Relaxed structures: Sr2ZnNSb

One point defect at a time was put into Sr2ZnNSb: Sr-on-Zn antisite; Sb-on-Zn antisite; Sb vacancy. The perfect cell has 30 atoms. Its lattice was held, and the atoms relaxed.

A neutral Sr-on-Zn antisite in Sr2ZnNSb (P21/m), 30-atom cell, relaxed in r2SCAN:
30
Lattice="-7.1003 -4.1998 0.0007 4.2908 0 8.3852 -7.1003 8.3996 0.0007" pbc="T T T"
Sr -8.619 5.287 0.23
Sr -1.305 0.82 0.373
Sr -8.464 1.259 0.387
N -6.372 5.234 1.345
N -6.307 -3.212 1.417
N -6.329 1.141 1.41
Zn -4.523 1.089 1.943
Zn -4.554 5.243 1.901
Zn -4.53 -3.171 2.013
Sb -3.021 3.168 2.365
Sb -3.112 -1.05 2.5
Sb -10.202 3.141 2.537
Sr -6.717 -1.052 3.081
Sr -6.766 3.207 3.106
Sr -6.725 7.294 3.069
Sr -3.103 -3.056 5.312
Sr -3.162 0.922 5.299
Sr -3.185 5.262 5.256
Sb 0.148 0.923 5.646
Sb -6.974 1.148 5.673
Sb -6.739 5.265 5.851
Zn -5.384 3.105 6.343
Zn -5.326 7.415 6.349
N -3.399 -1.075 6.897
N -3.613 3.128 6.992
N -3.546 7.359 7.012
Sr -5.626 -1.083 7.261
Sr -8.389 3.123 8.044
Sr -1.292 -1.04 8.095
Sr -1.512 3.204 8.093

A neutral Sr-on-Zn antisite in Sr2ZnNSb (P21/m), 30-atom cell, relaxed in PBEsol:
30
Lattice="-7.0365 -4.162 -0.0146 4.2702 0 8.2825 -7.0365 8.3239 -0.0146" pbc="T T T"
Sr -8.547 5.239 0.213
Sr -1.299 0.81 0.371
Sr -8.397 1.251 0.369
N -6.322 5.185 1.312
N -6.254 -3.18 1.383
N -6.277 1.127 1.378
Zn -4.474 1.082 1.905
Zn -4.506 5.19 1.862
Zn -4.482 -3.142 1.981
Sb -2.973 3.139 2.344
Sb -3.067 -1.04 2.469
Sb -10.099 3.11 2.498
Sr -6.644 -1.041 3.025
Sr -6.654 7.225 3.014
Sr -6.699 3.18 3.054
Sr -3.058 -3.029 5.228
Sr -3.126 0.921 5.214
Sr -3.149 5.207 5.176
Sb 0.147 0.921 5.564
Sb -6.909 1.126 5.575
Sb -6.674 5.224 5.756
Zn -5.328 3.073 6.244
Zn -5.26 7.357 6.249
N -3.351 -1.063 6.786
N -3.561 3.099 6.888
N -3.485 7.291 6.911
Sr -5.562 -1.075 7.16
Sr -8.291 3.093 7.915
Sr -1.265 -1.027 7.985
Sr -1.478 3.173 7.975

A neutral Sb-on-Zn antisite in Sr2ZnNSb (P21/m), 30-atom cell, spin-polarized, relaxed in r2SCAN:
30
Lattice="-7.1003 -4.1998 0.0007 4.2908 0 8.3852 -7.1003 8.3996 0.0007" pbc="T T T"
Sr -1.461 1.027 0.344
Sr -8.562 5.245 0.251
Sr -8.543 1.088 0.352
N -6.359 -3.153 1.42
N -6.333 1.059 1.399
N -6.342 5.252 1.366
Zn -4.568 -3.16 2.026
Zn -4.548 1.071 2.027
Zn -4.546 5.242 1.982
Sb -3.096 -1.062 2.509
Sb -10.202 3.153 2.515
Sb -3.09 3.159 2.595
Sr -6.754 3.202 3.019
Sr -6.765 7.305 3.028
Sr -6.726 -1.04 3.153
Sr -3.089 -3.163 5.281
Sr -3.16 1.041 5.268
Sr -3.182 5.248 5.285
Sb 0.149 0.85 5.729
Sb -7.02 1.296 5.692
Sb -6.774 5.257 5.853
Zn -5.33 3.139 6.387
Zn -5.323 7.356 6.397
Sb -5.462 -1.035 6.548
N -3.412 -1.123 6.956
N -3.552 3.098 7.015
N -3.546 7.392 7.01
Sr -1.307 3.144 8.092
Sr -8.442 3.177 8.116
Sr -1.3 -1.067 8.184

A neutral Sb-on-Zn antisite in Sr2ZnNSb (P21/m), 30-atom cell, spin-polarized, relaxed in PBEsol:
30
Lattice="-7.0365 -4.162 -0.0146 4.2702 0 8.2825 -7.0365 8.3239 -0.0146" pbc="T T T"
Sr -8.489 5.2 0.236
Sr -1.456 1.011 0.34
Sr -8.471 1.081 0.329
N -6.287 5.205 1.329
N -6.31 -3.128 1.38
N -6.282 1.054 1.359
Zn -4.494 5.196 1.945
Zn -4.525 -3.134 1.995
Zn -4.504 1.064 1.993
Sb -3.063 -1.052 2.492
Sb -10.091 3.125 2.471
Sb -3.036 3.132 2.548
Sr -6.686 3.18 2.961
Sr -6.699 7.231 2.971
Sr -6.657 -1.031 3.093
Sr -3.058 -3.139 5.203
Sr -3.124 1.042 5.187
Sr -3.133 5.198 5.204
Sb 0.157 0.822 5.639
Sb -6.934 1.297 5.587
Sb -6.721 5.209 5.75
Zn -5.261 3.119 6.292
Zn -5.257 7.281 6.306
Sb -5.417 -1.03 6.451
N -3.379 -1.108 6.865
N -3.489 3.081 6.918
N -3.486 7.315 6.921
Sr -8.339 3.15 7.987
Sr -1.276 3.117 7.983
Sr -1.277 -1.058 8.066

A neutral Sb vacancy in Sr2ZnNSb (P21/m), 30-atom cell, spin-polarized, relaxed in r2SCAN:
29
Lattice="-7.1003 -4.1998 0.0007 4.2908 0 8.3852 -7.1003 8.3996 0.0007" pbc="T T T"
Sr -1.473 1.085 0.234
Sr -8.586 1.027 0.261
Sr -8.543 5.241 0.268
N -6.342 -3.096 1.428
N -6.358 0.962 1.407
N -6.371 5.286 1.439
Zn -4.542 0.771 2.028
Zn -4.566 5.247 2.003
Zn -4.516 -2.849 2.058
Sb -3.166 3.051 2.514
Sb -10.211 3.228 2.512
Sr -6.887 -1.047 3.1
Sr -6.733 3.103 3.085
Sr -6.591 7.418 3.102
Sr -3.168 -3.184 5.292
Sr -3.181 1.059 5.302
Sr -3.139 5.266 5.313
Sb 0.258 1.026 5.847
Sb -6.792 5.254 5.812
Sb -6.827 1.065 5.899
Zn -5.352 -1.06 6.258
Zn -5.34 3.157 6.385
Zn -5.364 7.347 6.463
N -3.565 -1.078 6.918
N -3.54 3.143 6.996
N -3.54 7.379 7.016
Sr -1.374 -1.06 8.064
Sr -1.313 3.093 8.123
Sr -8.413 3.21 8.138

A neutral Sb vacancy in Sr2ZnNSb (P21/m), 30-atom cell, spin-polarized, relaxed in PBEsol:
29
Lattice="-7.0365 -4.162 -0.0146 4.2702 0 8.2825 -7.0365 8.3239 -0.0146" pbc="T T T"
Sr -8.516 1.027 0.244
Sr -1.463 1.074 0.231
Sr -8.474 5.193 0.25
N -6.298 -3.073 1.398
N -6.307 0.953 1.373
N -6.328 5.236 1.407
Zn -4.478 -2.85 2.024
Zn -4.5 0.78 2.008
Zn -4.525 5.202 1.969
Sb -3.131 3.03 2.477
Sb -10.114 3.194 2.461
Sr -6.826 -1.032 3.043
Sr -6.673 3.082 3.034
Sr -6.553 7.337 3.049
Sr -3.118 -3.155 5.207
Sr -3.132 1.055 5.219
Sr -3.095 5.212 5.225
Sb -6.728 5.207 5.724
Sb 0.282 1.02 5.762
Sb -6.751 1.056 5.794
Zn -5.286 -1.046 6.182
Zn -5.274 3.13 6.291
Zn -5.29 7.278 6.344
N -3.495 -1.066 6.809
N -3.475 3.116 6.894
N -3.482 7.312 6.925
Sr -1.339 -1.047 7.95
Sr -1.278 3.072 8.011
Sr -8.315 3.174 8.008
